Relaxed structures: WNbS2Se2

In WNbS2Se2, every Nb atom was replaced by Ti or V. Each began in the structure of WNbS2Se2, and the atoms and the lattice relaxed within its symmetry.

WTiS2Se2 (P-6m2), relaxed in PBE+D3(BJ) (VASP):
{"group": "P-6m2", "cell": {"a": 3.271, "c": 12.356}, "sites": [["S", "2g", 0, 0, 0.1241], ["Se", "2h", "1/3", "2/3", 0.3649], ["Ti", "1b", 0, 0, 0.5], ["W", "1c", "1/3", "2/3", 0]]}

WTiS2Se2 (P-6m2), held on the lattice of WNbS2Se2, relaxed in PBE+D3(BJ) (VASP):
{"group": "P-6m2", "cell": {"a": 3.274, "c": 12.411}, "sites": [["S", "2g", 0, 0, 0.1235], ["Se", "2h", "1/3", "2/3", 0.3655], ["Ti", "1b", 0, 0, 0.5], ["W", "1c", "1/3", "2/3", 0]]}
